Relaxed structures: NbVO5

A uniaxial stress strained NbVO5 along [001]. Positive strain is tensile. Indices refer to the conventional cell of the ordered crystal (P4/nmm). The atoms and the rest of the lattice relaxed, so that the only stress is the imposed one.

NbVO5 (P4/nmm), -1% uniaxial strain along [001], relaxed in r2SCAN (VASP):
{"group": "P4/nmm", "origin": 2, "cell": {"a": 6.785, "c": 4.047}, "sites": [["Nb", "2c", 0.25, 0.25, 0.6984], ["O", "2c", 0.25, 0.25, 0.2597], ["O", "8i", 0.0411, 0.75, 0.236], ["V", "2a", 0.25, 0.75, 0]]}

NbVO5 (P4/nmm), -1% uniaxial strain along [001], relaxed in PBEsol (GPAW):
{"group": "P4/nmm", "origin": 2, "cell": {"a": 6.767, "c": 4.032}, "sites": [["Nb", "2c", 0.25, 0.25, 0.6979], ["O", "2c", 0.25, 0.25, 0.2615], ["O", "8i", 0.0406, 0.75, 0.2359], ["V", "2a", 0.25, 0.75, 0]]}

NbVO5 (P4/nmm), +1% uniaxial strain along [001], relaxed in r2SCAN (VASP):
{"group": "P4/nmm", "origin": 2, "cell": {"a": 6.76, "c": 4.129}, "sites": [["Nb", "2c", 0.25, 0.25, 0.694], ["O", "2c", 0.25, 0.25, 0.2659], ["O", "8i", 0.0413, 0.75, 0.2335], ["V", "2a", 0.25, 0.75, 0]]}

NbVO5 (P4/nmm), +1% uniaxial strain along [001], relaxed in PBEsol (GPAW):
{"group": "P4/nmm", "origin": 2, "cell": {"a": 6.743, "c": 4.114}, "sites": [["Nb", "2c", 0.25, 0.25, 0.6942], ["O", "2c", 0.25, 0.25, 0.2685], ["O", "8i", 0.0407, 0.75, 0.2332], ["V", "2a", 0.25, 0.75, 0]]}

NbVO5 (P4/nmm), +2% uniaxial strain along [001], relaxed in r2SCAN (VASP):
{"group": "P4/nmm", "origin": 2, "cell": {"a": 6.748, "c": 4.17}, "sites": [["Nb", "2c", 0.25, 0.25, 0.6924], ["O", "2c", 0.25, 0.25, 0.2694], ["O", "8i", 0.0413, 0.75, 0.2321], ["V", "2a", 0.25, 0.75, 0]]}

NbVO5 (P4/nmm), +2% uniaxial strain along [001], relaxed in PBEsol (GPAW):
{"group": "P4/nmm", "origin": 2, "cell": {"a": 6.732, "c": 4.155}, "sites": [["Nb", "2c", 0.25, 0.25, 0.6928], ["O", "2c", 0.25, 0.25, 0.2722], ["O", "8i", 0.0408, 0.75, 0.2318], ["V", "2a", 0.25, 0.75, 0]]}

NbVO5 (P4/nmm), +2% uniaxial strain along [001], other dimensions held, relaxed in r2SCAN (VASP):
{"group": "P4/nmm", "origin": 2, "cell": {"a": 6.772, "c": 4.17}, "sites": [["Nb", "2c", 0.25, 0.25, 0.6953], ["O", "2c", 0.25, 0.25, 0.2723], ["O", "8i", 0.0411, 0.75, 0.2305], ["V", "2a", 0.25, 0.75, 0]]}

NbVO5 (P4/nmm), +2% uniaxial strain along [001], other dimensions held, relaxed in PBEsol (GPAW):
{"group": "P4/nmm", "origin": 2, "cell": {"a": 6.755, "c": 4.155}, "sites": [["Nb", "2c", 0.25, 0.25, 0.6957], ["O", "2c", 0.25, 0.25, 0.2752], ["O", "8i", 0.0405, 0.75, 0.2302], ["V", "2a", 0.25, 0.75, 0]]}
